Relaxed structures: C9H7N5

Hydrostatic pressure was applied to C9H7N5. The atoms and the lattice relaxed at each pressure.

C9H7N5 (P-1), relaxed in HSE06+D3 (VASP):
{"group": "P-1", "cell": {"a": 5.685, "b": 7.225, "c": 11.291, "alpha": 80.21, "beta": 78.18, "gamma": 73.12}, "sites": [["C", "2i", 0.2367, 0.5522, 0.1556], ["C", "2i", 0.2416, 0.2217, 0.494], ["C", "2i", 0.2519, 0.814, 0.2725], ["C", "2i", 0.3047, 0.6758, 0.7878], ["C", "2i", 0.3279, 0.9278, 0.9002], ["C", "2i", 0.3369, 0.3717, 0.1143], ["C", "2i", 0.3635, 0.6195, 0.2251], ["C", "2i", 0.4071, 0.4948, 0.7473], ["C", "2i", 0.4335, 0.7426, 0.8569], ["H", "2i", 0.0599, 0.6428, 0.1326], ["H", "2i", 0.1267, 0.7633, 0.7651], ["H", "2i", 0.1526, 0.9201, 0.2067], ["H", "2i", 0.2426, 0.3188, 0.0585], ["H", "2i", 0.3069, 0.4422, 0.6942], ["H", "2i", 0.3948, 0.8689, 0.2946], ["H", "2i", 0.4308, 0.2248, 0.4561], ["N", "2i", 0.0591, 0.2486, 0.4285], ["N", "2i", 0.0742, 0.7999, 0.3844], ["N", "2i", 0.1402, 0.7652, 0.4925], ["N", "2i", 0.1619, 0.1908, 0.6125], ["N", "2i", 0.2424, 0.0784, 0.935]]}

C9H7N5 (P-1), relaxed in rVV10 (our DFT code):
{"group": "P-1", "cell": {"a": 5.621, "b": 7.159, "c": 11.198, "alpha": 78.86, "beta": 77.99, "gamma": 73.3}, "sites": [["C", "2i", 0.2344, 0.5565, 0.1549], ["C", "2i", 0.251, 0.2211, 0.4932], ["C", "2i", 0.258, 0.8205, 0.2697], ["C", "2i", 0.2984, 0.6784, 0.7883], ["C", "2i", 0.3272, 0.929, 0.9024], ["C", "2i", 0.3328, 0.3739, 0.1139], ["C", "2i", 0.3674, 0.6229, 0.2238], ["C", "2i", 0.3994, 0.4952, 0.748], ["C", "2i", 0.4325, 0.744, 0.8578], ["H", "2i", 0.0544, 0.6496, 0.132], ["H", "2i", 0.1173, 0.7684, 0.7655], ["H", "2i", 0.1594, 0.9301, 0.2015], ["H", "2i", 0.2341, 0.3218, 0.0583], ["H", "2i", 0.2949, 0.4437, 0.695], ["H", "2i", 0.4043, 0.8741, 0.2929], ["H", "2i", 0.4437, 0.2263, 0.4558], ["N", "2i", 0.0683, 0.2478, 0.4244], ["N", "2i", 0.0734, 0.8057, 0.3837], ["N", "2i", 0.1384, 0.7689, 0.496], ["N", "2i", 0.1679, 0.1873, 0.6144], ["N", "2i", 0.2414, 0.0795, 0.9397]]}

C9H7N5 (P-1), relaxed in r2SCAN+D3(BJ) (our DFT code):
{"group": "P-1", "cell": {"a": 5.657, "b": 7.162, "c": 11.143, "alpha": 79.01, "beta": 77.66, "gamma": 73.1}, "sites": [["C", "2i", 0.2359, 0.5571, 0.1557], ["C", "2i", 0.246, 0.2196, 0.4936], ["C", "2i", 0.258, 0.82, 0.2704], ["C", "2i", 0.3023, 0.677, 0.788], ["C", "2i", 0.3295, 0.9264, 0.9022], ["C", "2i", 0.3338, 0.3754, 0.1144], ["C", "2i", 0.367, 0.623, 0.2244], ["C", "2i", 0.4026, 0.4946, 0.7476], ["C", "2i", 0.4344, 0.7419, 0.8574], ["H", "2i", 0.0581, 0.65, 0.1331], ["H", "2i", 0.1236, 0.767, 0.7654], ["H", "2i", 0.1614, 0.9282, 0.2022], ["H", "2i", 0.2372, 0.3237, 0.0588], ["H", "2i", 0.3, 0.4434, 0.6947], ["H", "2i", 0.4023, 0.8729, 0.2935], ["H", "2i", 0.4368, 0.2239, 0.456], ["N", "2i", 0.0658, 0.247, 0.4253], ["N", "2i", 0.0749, 0.8059, 0.384], ["N", "2i", 0.1379, 0.7691, 0.4953], ["N", "2i", 0.1624, 0.1861, 0.6144], ["N", "2i", 0.2443, 0.0763, 0.939]]}

C9H7N5 (P-1), relaxed in r2SCAN+D3(BJ)-ATM (our DFT code):
{"group": "P-1", "cell": {"a": 5.679, "b": 7.21, "c": 11.153, "alpha": 79.37, "beta": 77.63, "gamma": 73.03}, "sites": [["C", "2i", 0.2358, 0.5565, 0.1554], ["C", "2i", 0.2436, 0.2191, 0.4926], ["C", "2i", 0.2565, 0.8189, 0.2702], ["C", "2i", 0.3045, 0.6758, 0.7879], ["C", "2i", 0.3306, 0.9254, 0.9015], ["C", "2i", 0.3339, 0.3753, 0.1143], ["C", "2i", 0.3657, 0.6226, 0.2242], ["C", "2i", 0.4049, 0.494, 0.7476], ["C", "2i", 0.4354, 0.7411, 0.8573], ["H", "2i", 0.0588, 0.6486, 0.1327], ["H", "2i", 0.1267, 0.7652, 0.7651], ["H", "2i", 0.1588, 0.9255, 0.2025], ["H", "2i", 0.2381, 0.3232, 0.0588], ["H", "2i", 0.3034, 0.4426, 0.6946], ["H", "2i", 0.4002, 0.8723, 0.2926], ["H", "2i", 0.4334, 0.2235, 0.4544], ["N", "2i", 0.0635, 0.2446, 0.4251], ["N", "2i", 0.075, 0.8056, 0.3842], ["N", "2i", 0.1389, 0.7709, 0.495], ["N", "2i", 0.1614, 0.1873, 0.6134], ["N", "2i", 0.2453, 0.0754, 0.9376]]}

C9H7N5 (P-1), at 1.5 GPa, relaxed in HSE06+D3 (VASP):
{"group": "P-1", "cell": {"a": 5.554, "b": 6.933, "c": 10.975, "alpha": 77.88, "beta": 78.56, "gamma": 74.01}, "sites": [["C", "2i", 0.2284, 0.5611, 0.1544], ["C", "2i", 0.2503, 0.8307, 0.2694], ["C", "2i", 0.2555, 0.2208, 0.4941], ["C", "2i", 0.3012, 0.6711, 0.788], ["C", "2i", 0.3276, 0.9261, 0.9035], ["C", "2i", 0.3286, 0.3765, 0.1134], ["C", "2i", 0.3615, 0.6308, 0.2235], ["C", "2i", 0.4038, 0.4859, 0.7478], ["C", "2i", 0.4355, 0.7395, 0.8577], ["H", "2i", 0.0471, 0.6536, 0.1308], ["H", "2i", 0.1184, 0.76, 0.765], ["H", "2i", 0.1524, 0.9433, 0.1989], ["H", "2i", 0.2308, 0.3222, 0.0567], ["H", "2i", 0.2995, 0.4313, 0.6946], ["H", "2i", 0.3956, 0.8875, 0.2936], ["H", "2i", 0.4486, 0.2262, 0.4569], ["N", "2i", 0.0675, 0.8098, 0.3831], ["N", "2i", 0.0693, 0.2571, 0.4245], ["N", "2i", 0.1344, 0.7624, 0.4957], ["N", "2i", 0.1734, 0.178, 0.6161], ["N", "2i", 0.2404, 0.077, 0.942]]}

C9H7N5 (P-1), at 1.5 GPa, relaxed in rVV10 (our DFT code):
{"group": "P-1", "cell": {"a": 5.533, "b": 6.885, "c": 10.936, "alpha": 76.65, "beta": 78.51, "gamma": 74.04}, "sites": [["C", "2i", 0.2263, 0.5658, 0.1546], ["C", "2i", 0.2554, 0.8378, 0.2672], ["C", "2i", 0.2619, 0.2206, 0.4946], ["C", "2i", 0.2964, 0.6722, 0.7886], ["C", "2i", 0.3249, 0.3794, 0.1136], ["C", "2i", 0.3273, 0.9254, 0.9059], ["C", "2i", 0.3646, 0.6351, 0.2227], ["C", "2i", 0.3976, 0.4849, 0.7486], ["C", "2i", 0.435, 0.7396, 0.8583], ["H", "2i", 0.0424, 0.6604, 0.1315], ["H", "2i", 0.1112, 0.7632, 0.766], ["H", "2i", 0.159, 0.9543, 0.1944], ["H", "2i", 0.2232, 0.326, 0.0575], ["H", "2i", 0.2897, 0.4313, 0.6958], ["H", "2i", 0.4027, 0.8929, 0.2929], ["H", "2i", 0.4571, 0.2281, 0.4583], ["N", "2i", 0.0671, 0.8158, 0.3821], ["N", "2i", 0.0765, 0.2587, 0.4216], ["N", "2i", 0.1331, 0.7642, 0.4985], ["N", "2i", 0.1775, 0.1733, 0.6188], ["N", "2i", 0.2406, 0.0753, 0.9472]]}

C9H7N5 (P-1), at 1.5 GPa, relaxed in r2SCAN+D3(BJ) (our DFT code):
{"group": "P-1", "cell": {"a": 5.549, "b": 6.87, "c": 10.853, "alpha": 76.74, "beta": 78.41, "gamma": 73.92}, "sites": [["C", "2i", 0.2267, 0.5666, 0.155], ["C", "2i", 0.2552, 0.8384, 0.2673], ["C", "2i", 0.2559, 0.2197, 0.4947], ["C", "2i", 0.2994, 0.6702, 0.7885], ["C", "2i", 0.3249, 0.3806, 0.114], ["C", "2i", 0.3294, 0.9233, 0.9055], ["C", "2i", 0.364, 0.6359, 0.2228], ["C", "2i", 0.4001, 0.4833, 0.7486], ["C", "2i", 0.4369, 0.7376, 0.858], ["H", "2i", 0.0443, 0.6608, 0.1322], ["H", "2i", 0.1159, 0.7612, 0.7658], ["H", "2i", 0.1595, 0.9538, 0.1945], ["H", "2i", 0.2246, 0.3271, 0.0579], ["H", "2i", 0.2934, 0.4296, 0.6959], ["H", "2i", 0.401, 0.8931, 0.2929], ["H", "2i", 0.4493, 0.2268, 0.4579], ["N", "2i", 0.0691, 0.8164, 0.3822], ["N", "2i", 0.0718, 0.2576, 0.4222], ["N", "2i", 0.1345, 0.7652, 0.4978], ["N", "2i", 0.1721, 0.1726, 0.6188], ["N", "2i", 0.2428, 0.0732, 0.946]]}

C9H7N5 (P-1), at 1.5 GPa, relaxed in r2SCAN+D3(BJ)-ATM (our DFT code):
{"group": "P-1", "cell": {"a": 5.564, "b": 6.879, "c": 10.873, "alpha": 76.97, "beta": 78.44, "gamma": 73.95}, "sites": [["C", "2i", 0.2261, 0.5672, 0.1549], ["C", "2i", 0.253, 0.8391, 0.2675], ["C", "2i", 0.2549, 0.2199, 0.4943], ["C", "2i", 0.3012, 0.6683, 0.7886], ["C", "2i", 0.3247, 0.3813, 0.1139], ["C", "2i", 0.3302, 0.9221, 0.9053], ["C", "2i", 0.3624, 0.637, 0.2227], ["C", "2i", 0.4022, 0.4815, 0.7486], ["C", "2i", 0.4378, 0.7363, 0.858], ["H", "2i", 0.0442, 0.6609, 0.1321], ["H", "2i", 0.1183, 0.7587, 0.7658], ["H", "2i", 0.1563, 0.9537, 0.1953], ["H", "2i", 0.2251, 0.3273, 0.0578], ["H", "2i", 0.2964, 0.4273, 0.6959], ["H", "2i", 0.3981, 0.8947, 0.2928], ["H", "2i", 0.4477, 0.2268, 0.4573], ["N", "2i", 0.0684, 0.8166, 0.3824], ["N", "2i", 0.0704, 0.2588, 0.4225], ["N", "2i", 0.1348, 0.7643, 0.4975], ["N", "2i", 0.1725, 0.1719, 0.618], ["N", "2i", 0.2433, 0.0722, 0.9455]]}

C9H7N5 (P-1), at 3 GPa, relaxed in HSE06+D3 (VASP):
{"group": "P-1", "cell": {"a": 5.469, "b": 6.762, "c": 10.784, "alpha": 76.62, "beta": 78.94, "gamma": 74.44}, "sites": [["C", "2i", 0.2223, 0.5681, 0.1543], ["C", "2i", 0.2494, 0.8423, 0.2684], ["C", "2i", 0.2636, 0.2218, 0.4943], ["C", "2i", 0.2985, 0.6673, 0.7885], ["C", "2i", 0.3221, 0.3808, 0.1131], ["C", "2i", 0.3281, 0.9239, 0.9059], ["C", "2i", 0.3604, 0.6392, 0.2229], ["C", "2i", 0.4006, 0.479, 0.7484], ["C", "2i", 0.4374, 0.7364, 0.8582], ["H", "2i", 0.0377, 0.6619, 0.1308], ["H", "2i", 0.1121, 0.757, 0.7657], ["H", "2i", 0.1523, 0.9598, 0.1951], ["H", "2i", 0.2211, 0.3258, 0.0562], ["H", "2i", 0.2929, 0.4234, 0.6953], ["H", "2i", 0.3963, 0.8999, 0.2943], ["H", "2i", 0.459, 0.2297, 0.4578], ["N", "2i", 0.0635, 0.8166, 0.3829], ["N", "2i", 0.0752, 0.2641, 0.4219], ["N", "2i", 0.1314, 0.7599, 0.4981], ["N", "2i", 0.1802, 0.1702, 0.6183], ["N", "2i", 0.2403, 0.0749, 0.9467]]}

C9H7N5 (P-1), at 3 GPa, relaxed in rVV10 (our DFT code):
{"group": "P-1", "cell": {"a": 5.459, "b": 6.735, "c": 10.777, "alpha": 75.63, "beta": 79.16, "gamma": 74.73}, "sites": [["C", "2i", 0.2184, 0.5703, 0.1538], ["C", "2i", 0.2498, 0.8477, 0.2655], ["C", "2i", 0.2696, 0.22, 0.494], ["C", "2i", 0.2976, 0.6669, 0.7883], ["C", "2i", 0.3178, 0.3822, 0.1127], ["C", "2i", 0.329, 0.9226, 0.907], ["C", "2i", 0.3595, 0.6421, 0.222], ["C", "2i", 0.3996, 0.4776, 0.7485], ["C", "2i", 0.4387, 0.7363, 0.8587], ["H", "2i", 0.0319, 0.6647, 0.1302], ["H", "2i", 0.1096, 0.7575, 0.7651], ["H", "2i", 0.1522, 0.9669, 0.1904], ["H", "2i", 0.2147, 0.3272, 0.056], ["H", "2i", 0.2901, 0.4221, 0.6952], ["H", "2i", 0.3983, 0.9054, 0.2918], ["H", "2i", 0.4666, 0.2283, 0.4577], ["N", "2i", 0.0614, 0.8208, 0.3816], ["N", "2i", 0.0802, 0.2641, 0.4194], ["N", "2i", 0.1305, 0.7616, 0.5], ["N", "2i", 0.1866, 0.1658, 0.62], ["N", "2i", 0.241, 0.0727, 0.9495]]}

C9H7N5 (P-1), at 3 GPa, relaxed in r2SCAN+D3(BJ)-ATM (our DFT code):
{"group": "P-1", "cell": {"a": 5.473, "b": 6.73, "c": 10.707, "alpha": 76.1, "beta": 78.79, "gamma": 74.48}, "sites": [["C", "2i", 0.2215, 0.5722, 0.1542], ["C", "2i", 0.2512, 0.8489, 0.2664], ["C", "2i", 0.2639, 0.2193, 0.4937], ["C", "2i", 0.2987, 0.6651, 0.7882], ["C", "2i", 0.3204, 0.384, 0.1131], ["C", "2i", 0.3296, 0.9212, 0.9067], ["C", "2i", 0.3611, 0.6437, 0.2222], ["C", "2i", 0.4002, 0.4758, 0.7483], ["C", "2i", 0.4385, 0.7343, 0.8583], ["H", "2i", 0.0368, 0.6669, 0.1308], ["H", "2i", 0.1129, 0.7561, 0.7651], ["H", "2i", 0.1543, 0.9665, 0.1918], ["H", "2i", 0.2188, 0.3291, 0.0562], ["H", "2i", 0.2921, 0.4204, 0.6951], ["H", "2i", 0.3979, 0.9059, 0.293], ["H", "2i", 0.4595, 0.2273, 0.4571], ["N", "2i", 0.0638, 0.8223, 0.3823], ["N", "2i", 0.0761, 0.2646, 0.42], ["N", "2i", 0.1319, 0.7619, 0.4995], ["N", "2i", 0.1809, 0.1639, 0.6192], ["N", "2i", 0.2425, 0.0718, 0.9485]]}

C9H7N5 (P-1), at 4.5 GPa, relaxed in HSE06+D3 (VASP):
{"group": "P-1", "cell": {"a": 5.402, "b": 6.656, "c": 10.631, "alpha": 76.08, "beta": 79.12, "gamma": 74.77}, "sites": [["C", "2i", 0.2189, 0.5728, 0.1535], ["C", "2i", 0.2483, 0.8508, 0.2674], ["C", "2i", 0.2707, 0.221, 0.4935], ["C", "2i", 0.2966, 0.6642, 0.7884], ["C", "2i", 0.319, 0.3836, 0.1121], ["C", "2i", 0.328, 0.9225, 0.9074], ["C", "2i", 0.36, 0.6454, 0.2223], ["C", "2i", 0.399, 0.4741, 0.7482], ["C", "2i", 0.4379, 0.7342, 0.8588], ["H", "2i", 0.0323, 0.6676, 0.1298], ["H", "2i", 0.1081, 0.7545, 0.7654], ["H", "2i", 0.1509, 0.9702, 0.1924], ["H", "2i", 0.2162, 0.328, 0.0546], ["H", "2i", 0.2895, 0.4176, 0.6947], ["H", "2i", 0.3964, 0.9093, 0.2943], ["H", "2i", 0.4683, 0.23, 0.4572], ["N", "2i", 0.0601, 0.8218, 0.383], ["N", "2i", 0.0795, 0.2698, 0.4194], ["N", "2i", 0.1292, 0.758, 0.5], ["N", "2i", 0.1865, 0.1624, 0.619], ["N", "2i", 0.2395, 0.074, 0.9495]]}

C9H7N5 (P-1), at 4.5 GPa, relaxed in r2SCAN+D3(BJ) (our DFT code):
{"group": "P-1", "cell": {"a": 5.396, "b": 6.61, "c": 10.567, "alpha": 75.5, "beta": 79.13, "gamma": 74.92}, "sites": [["C", "2i", 0.2176, 0.5766, 0.1537], ["C", "2i", 0.2498, 0.8572, 0.2658], ["C", "2i", 0.2718, 0.2194, 0.4933], ["C", "2i", 0.2966, 0.6624, 0.7879], ["C", "2i", 0.3162, 0.3864, 0.1125], ["C", "2i", 0.3295, 0.9204, 0.9078], ["C", "2i", 0.3604, 0.6494, 0.222], ["C", "2i", 0.398, 0.471, 0.7481], ["C", "2i", 0.4393, 0.7325, 0.8586], ["H", "2i", 0.0304, 0.6719, 0.1302], ["H", "2i", 0.1082, 0.7539, 0.7647], ["H", "2i", 0.1525, 0.9772, 0.1894], ["H", "2i", 0.2126, 0.3309, 0.055], ["H", "2i", 0.2878, 0.4146, 0.6945], ["H", "2i", 0.3979, 0.9154, 0.2936], ["H", "2i", 0.4696, 0.2286, 0.4571], ["N", "2i", 0.0599, 0.8274, 0.3823], ["N", "2i", 0.0808, 0.2708, 0.418], ["N", "2i", 0.1297, 0.7587, 0.5013], ["N", "2i", 0.1881, 0.1567, 0.6202], ["N", "2i", 0.2417, 0.0716, 0.9508]]}

C9H7N5 (P-1), at 4.5 GPa, relaxed in r2SCAN+D3(BJ)-ATM (our DFT code):
{"group": "P-1", "cell": {"a": 5.403, "b": 6.622, "c": 10.575, "alpha": 75.64, "beta": 79.07, "gamma": 74.88}, "sites": [["C", "2i", 0.2181, 0.5764, 0.1537], ["C", "2i", 0.2501, 0.8567, 0.2659], ["C", "2i", 0.2706, 0.2194, 0.4933], ["C", "2i", 0.2966, 0.6622, 0.7881], ["C", "2i", 0.317, 0.3863, 0.1124], ["C", "2i", 0.3292, 0.9203, 0.9077], ["C", "2i", 0.3605, 0.6493, 0.2219], ["C", "2i", 0.3983, 0.471, 0.7481], ["C", "2i", 0.4391, 0.7326, 0.8586], ["H", "2i", 0.0313, 0.6717, 0.1302], ["H", "2i", 0.1086, 0.7537, 0.7647], ["H", "2i", 0.1529, 0.9764, 0.1897], ["H", "2i", 0.2138, 0.3308, 0.0548], ["H", "2i", 0.2884, 0.4147, 0.6944], ["H", "2i", 0.3979, 0.915, 0.2936], ["H", "2i", 0.4683, 0.2285, 0.4569], ["N", "2i", 0.0605, 0.827, 0.3823], ["N", "2i", 0.0799, 0.271, 0.4182], ["N", "2i", 0.1301, 0.7585, 0.5011], ["N", "2i", 0.1872, 0.1568, 0.6201], ["N", "2i", 0.2417, 0.0715, 0.9507]]}
